Relaxed structures: RbKCa2Sb2

In RbKCa2Sb2, a fraction x of the Rb atoms was replaced by Cs. Every composition used one cell of 12 atoms with 2 of these sites, and the atoms and the lattice relaxed.

RbKCa2Sb2 (P4mm), relaxed in HSE06 (VASP):
{"group": "P4mm", "cell": {"a": 5.366, "c": 8.42}, "sites": [["Ca", "2c", 0, 0.5, 0.6344], ["K", "1b", 0.5, 0.5, 0.268], ["Rb", "1a", 0, 0, 0.001], ["Sb", "1a", 0, 0, 0.4353], ["Sb", "1b", 0.5, 0.5, 0.8354]]}

RbKCa2Sb2 (P4mm), relaxed in PBEsol (GPAW):
{"group": "P4mm", "cell": {"a": 5.297, "c": 8.283}, "sites": [["Ca", "2c", 0, 0.5, 0.6344], ["K", "1a", 0, 0, 0.2691], ["Rb", "1b", 0.5, 0.5, 0.9998], ["Sb", "1a", 0, 0, 0.8369], ["Sb", "1b", 0.5, 0.5, 0.4339]]}

RbKCa2Sb2 (P4mm), relaxed in vdW-DF2 (SIESTA):
{"group": "P4mm", "cell": {"a": 5.414, "c": 8.589}, "sites": [["Ca", "2c", 0, 0.5, 0.6343], ["K", "1a", 0, 0, 0.2662], ["Rb", "1b", 0.5, 0.5, 0.0026], ["Sb", "1a", 0, 0, 0.8379], ["Sb", "1b", 0.5, 0.5, 0.4331]]}

CsRbK2Ca4Sb4 (I4mm), relaxed in PBEsol (GPAW):
{"group": "I4mm", "cell": {"a": 7.519, "c": 16.7}, "sites": [["Ca", "8c", 0.2494, 0.2494, 0.8171], ["Cs", "2a", 0, 0, 0.001], ["K", "4b", 0, 0.5, 0.1349], ["Rb", "2a", 0, 0, 0.4986], ["Sb", "2a", 0, 0, 0.2205], ["Sb", "2a", 0, 0, 0.7162], ["Sb", "4b", 0, 0.5, 0.4171]]}

CsRbK2Ca4Sb4 (I4mm), relaxed in r2SCAN (VASP):
{"group": "I4mm", "cell": {"a": 7.625, "c": 16.948}, "sites": [["Ca", "8c", 0.2493, 0.2493, 0.817], ["Cs", "2a", 0, 0, 0.0018], ["K", "4b", 0, 0.5, 0.1347], ["Rb", "2a", 0, 0, 0.4986], ["Sb", "2a", 0, 0, 0.2219], ["Sb", "2a", 0, 0, 0.717], ["Sb", "4b", 0, 0.5, 0.4158]]}

CsRbK2Ca4Sb4 (I4mm), relaxed in vdW-DF2 (SIESTA):
{"group": "I4mm", "cell": {"a": 7.69, "c": 17.366}, "sites": [["Ca", "8c", 0.2495, 0.2495, 0.8169], ["Cs", "2a", 0, 0, 0.0027], ["K", "4b", 0, 0.5, 0.1338], ["Rb", "2a", 0, 0, 0.4998], ["Sb", "2a", 0, 0, 0.2205], ["Sb", "2a", 0, 0, 0.7158], ["Sb", "4b", 0, 0.5, 0.4172]]}

CsKCa2Sb2 (P4mm), relaxed in HSE06 (VASP):
{"group": "P4mm", "cell": {"a": 5.404, "c": 8.588}, "sites": [["Ca", "2c", 0, 0.5, 0.6334], ["Cs", "1a", 0, 0, 0.0008], ["K", "1b", 0.5, 0.5, 0.2714], ["Sb", "1a", 0, 0, 0.4405], ["Sb", "1b", 0.5, 0.5, 0.829]]}

CsKCa2Sb2 (P4mm), relaxed in PBEsol (GPAW):
{"group": "P4mm", "cell": {"a": 5.333, "c": 8.428}, "sites": [["Ca", "2c", 0, 0.5, 0.6336], ["Cs", "1b", 0.5, 0.5, 0.9996], ["K", "1a", 0, 0, 0.2713], ["Sb", "1a", 0, 0, 0.8312], ["Sb", "1b", 0.5, 0.5, 0.439]]}

CsKCa2Sb2 (P4mm), relaxed in vdW-DF2 (SIESTA):
{"group": "P4mm", "cell": {"a": 5.458, "c": 8.789}, "sites": [["Ca", "2c", 0, 0.5, 0.633], ["Cs", "1b", 0.5, 0.5, 0.0028], ["K", "1a", 0, 0, 0.27], ["Sb", "1a", 0, 0, 0.8305], ["Sb", "1b", 0.5, 0.5, 0.4392]]}
